Computed properties of RuIrCo3 (Cm)

The starting structure is that of Co (Fm-3m), with 1/5 of the Co replaced by Ru and 1/5 of the Co replaced by Ir in one ordered arrangement.

Method
The geometry is from PBEsol (420 eV cutoff) under symmetry constraints. Single-point runs followed with r2SCAN. Values from the machine-learned potential PET-OMat-S follow a separate relaxation.

Computing times, on virtual CPUs of a shared Intel Xeon (Granite Rapids) server
Method | k-points | One run
PBEsol | 15×15×15 | 2.5 min on 16 CPUs
r2SCAN | 15×15×15 | 2.6 min on 16 CPUs
PET-OMat-S | n/a | under 1 s on 1 CPU
One run is the wall time to compute the 5-atom cell from scratch, at fixed geometry with those k-points, plus any analysis of its bands, orbitals and charges, which differs between methods.

The density of states is a broadened average over interpolated bands, and can be 20% or more from the value at the Fermi level itself. The spins were started parallel, and another order may lie lower. The k-mesh alone can make changes of about 3% in the density of states, so its trend here is hardly resolved.

Structure
The crystal is monoclinic (Cm). Its primitive cell in POSCAR format:
RuIrCo3
1.0
0 -2.5814 0
-4.1767 1.2907 0.0203
-1.1131 1.2907 -5.3814
Co Ru Ir
3 1 1
Direct
0.9991 0.0022 0.9961
0.6012 0.8046 0.3978
0.3995 0.1922 0.6067
0.1977 0.6036 0.7918
0.8025 0.3973 0.2077

Stability
At 0 K, PET-OMat-S finds no imaginary vibration in a supercell of 80 atoms. In PBEsol it is unstable against its elements.

Properties
Formation energy (eV/atom): PBEsol gives 0.089, PET-OMat-S gives 0.094
Bulk modulus (GPa): PET-OMat-S gives 152
Density of states within 0.4 eV of E_F (states/eV per atom): PBEsol gives 1.44, r2SCAN gives 1.08